Computed properties of Fe6CoMnNi2 (P4mm)

Fe6CoMnNi2 was built from Fe6CoPdNi2 (P4mm; itself made from Fe3Ni2 by substitution) by replacing Pd by Mn.

PBEsol: plane-wave DFT (VASP), gave the structure
MACE-MPA-0: machine-learned potential, relaxed for itself
rSCAN: meta-GGA DFT (VASP), at the PBEsol geometry

Computing times, on virtual CPUs of a shared Intel Xeon server
Method | k-points | One run
PBEsol (VASP) | 11×11×2 | 4 min on 8 CPUs
rSCAN (VASP) | 11×11×2 | 12 min on 8 CPUs
MACE-MPA-0 | n/a | under 1 s on 1 CPU
One run is the wall time to compute the 10-atom cell from scratch, at fixed geometry with those k-points, plus any analysis of its bands, orbitals and charges, which differs between methods.

The formation energy's elemental references include antiferromagnetic fcc Mn. The density of states is a broadened average over interpolated bands, and can be 20% or more from the value at the Fermi level itself. The spins were started parallel, and another order may lie lower.

The crystal is tetragonal (P4mm). Its primitive cell in fractional coordinates:
a, b, c = 2.441, 2.441, 17.933 Å; α, β, γ = 90°, 90°, 90°
Fe 0 0 0.8943
Fe 0 0 0.1069
Fe 0 0 0.3022
Fe 0 0 0.5012
Fe 0 0 0.6956
Fe 0.5 0.5 0.0009
Co 0.5 0.5 0.2041
Ni 0.5 0.5 0.4022
Ni 0.5 0.5 0.7946
Mn 0.5 0.5 0.5982

Formation energy (eV/atom): MACE-MPA-0 gives 0.032
Spin moment per atom (μB): rSCAN gives 2.22
Volume per atom (Å³): MACE-MPA-0 gives 11.49
Bulk modulus (GPa): MACE-MPA-0 gives 153
Density of states at E_F (states/eV per atom): rSCAN gives 0.68

Local-orbital PBEsol in the program CP2K has no result, as it didn't converge within the allowed steps.

At 0 K, MACE-MPA-0 finds no imaginary vibration at the zone centre. In PBEsol it is unstable against its elements.